Crystal record: Hg6SeSTe4 (C2)

This crystal was modelled from Hg3SeTe2 (C2; itself made from HgTe by substitution) by replacing 50% of the Se by S in an ordered pattern.

Structure relaxed by HSE06 in our DFT code. Relaxed separately: r2SCAN (our DFT code) and the machine-learned potential PET-MAD-S 1.6.

Computing times, on virtual CPUs of a shared AMD EPYC server
Method | k-points | One run
HSE06 (our DFT code) | 3×2×3 | 1.9 min on 2 CPUs
r2SCAN (our DFT code) | 5×4×5 | 2.3 min on 2 CPUs
DSH (VASP) | 3×2×3 | not given
PET-MAD-S 1.6 | n/a | under 1 s on 1 CPU
One run is the wall time to compute the 12-atom cell from scratch, at fixed geometry with those k-points, plus any analysis of its bands, orbitals and charges, which differs between methods. One run of DSH (VASP) leaves out the run for its permittivity. Semilocal runs correct the energies, forces and stresses of HSE06 (our DFT code) for a coarse k-mesh, and a single run's time leaves them out.

Spin-orbit coupling is left out of the properties listed below, though the crystal holds Hg and Te. The formation energy's elemental references include the S8 molecule. The HSE06 k-mesh is coarse, which can put its gap about 0.05 eV off.

The crystal is monoclinic (C2). Its primitive cell in fractional coordinates:
a, b, c = 4.828, 7.875, 10.969 Å; α, β, γ = 107.61°, 102.71°, 90°
S 0.046 0.5 0
Se 0.519 0 0
Te 0.0568 0.0869 0.6644
Te 0.5535 0.5855 0.6667
Te 0.3925 0.9131 0.3356
Te 0.8868 0.4145 0.3333
Hg 0.9328 0.9504 0.164
Hg 0.436 0.4519 0.1578
Hg 0.7688 0.0496 0.836
Hg 0.2782 0.5481 0.8422
Hg 0.0657 0.7486 0.5018
Hg 0.5639 0.2514 0.4982

Property | Method and value
Band gap (eV) | HSE06 gives 1.55, r2SCAN gives 1.03
Formation energy (eV/atom) | HSE06 gives −0.222, r2SCAN gives −0.187, PET-MAD-S 1.6 gives −0.190
Volume per atom (Å³) | HSE06 gives 32.23, r2SCAN gives 31.13, PET-MAD-S 1.6 gives 31.37
Bulk modulus (GPa) | PET-MAD-S 1.6 gives 14

Local-orbital PBEsol in the program CP2K disagrees on the band gap, giving 0.33 eV. PBEsol in our DFT code disagrees on the band gap, giving 0.47 eV. mBJ in the program VASP has no result, as it failed a test of convergence.

At 0 K, HSE06 finds no imaginary vibration at the zone centre.